Crystal record: FeCoAl2 (I41/amd)

FeCoAl2 was derived from FeCoAl2 (P4/mmm) by rearranging the Fe and Co atoms into a pattern of space group I41/amd.

How was it computed?
VASP relaxed the cell in PBEsol, with PBE PAW potentials (Al, Fe, Co), a 450 eV cutoff, Gaussian smearing of 0.1 eV. A copy was also relaxed with the machine-learned potential MACE-MPA-0.

Computing times, on virtual CPUs of a shared AMD EPYC server
Method | k-points | One run
PBEsol (VASP) | 6×6×6 | not given
r2SCAN+rVV10 (our DFT code) | 6×6×6 | 1.7 min on 4 CPUs
MACE-MPA-0 | n/a | under 1 s on 1 CPU
PBEsol+DMFT (w2dynamics) | 6×6×6 | not given
One run is the wall time to compute the 16-atom cell from scratch, at fixed geometry with those k-points, plus any analysis of its bands, orbitals and charges, which differs between methods. DMFT's k-points and times are for primitive cells, which can have fewer atoms, and one run covers its bands and all the iterations of its loop.

The anisotropy is the energy with the spins across an axis, as a mean over such directions, less that with them along it. Here that axis is the crystal's main axis of symmetry. It is the spin-orbit part alone, with no dipolar or shape energy, for a perfectly ordered crystal at 0 K, from the magnetic force theorem on a finer k-mesh than the one listed (in the first method, 12×12×12). In tests on 17 metals, PBEsol gave the measured sign for 16, but came within a factor of two for only 10. Bulk FeCoAl2 (I41/amd order) was computed with parallel spins. At its relaxed geometry under PBEsol, the lower of two antiparallel starts ends within 15 meV per magnetic atom, so the true order is left open.

Where are the atoms?
The crystal is tetragonal (I41/amd). Its primitive cell in POSCAR format:
FeCoAl2
1.0
0 5.6599 0
-5.6599 0 0
2.83 2.83 5.6743
Al Fe Co
8 4 4
Direct
0.6258 0.3747 0.7488
0.6258 0.8742 0.7488
0.1253 0.3747 0.7488
0.1253 0.8742 0.7488
0.8758 0.1242 0.2488
0.8758 0.6247 0.2488
0.3753 0.1242 0.2488
0.3753 0.6247 0.2488
0.0005 0.9995 0.4989
0.0006 0.4994 0.4987
0.2506 0.7494 0.9987
0.7505 0.7495 0.9989
0.4999 0.0001 0.5003
0.5013 0.4987 0.4974
0.2513 0.2487 0.9974
0.7499 0.2501 0.0003

What does the calculation predict?
Method | Formation energy (eV/atom) | Spin moment per atom (μB) | Volume per atom (Å³) | Magnetocrystalline anisotropy (positive for an easy axis), in meV/atom
PBEsol | −0.504 | 0.13 | 11.36 | −0.007
MACE-MPA-0 | −0.484 | n/a | 11.58 | n/a

It has no band gap in PBEsol, and the states at the Fermi level are mainly Fe d and Co d. The force field EAM disagrees on the volume per atom, giving 13.18 Å³. The hybrid HSE06 in our DFT code has no result, as its electronic state failed the program's own checks. The hybrid HISS in our DFT code has no result, as its electronic state failed the program's own checks. Dynamical mean-field theory (PBEsol+DMFT in w2dynamics; U = 7.3 eV and J = 0.88 eV on Co d; U = 6.6 eV and J = 0.82 eV on Fe d) describes the paramagnet at 600 K. Such results depend on U and J. The paramagnet is a Fermi liquid. It has a mass enhancement of 1.6 and no large unscreened d moment.

What has been measured?
A sample of this composition has been made, with a cell that fits Pm-3m (Muralikrishna et al., 2020).

What is known of its stability?
At 0 K, PBEsol finds no imaginary vibration at the zone centre, though r2SCAN+rVV10 in our DFT code finds it unstable against strain.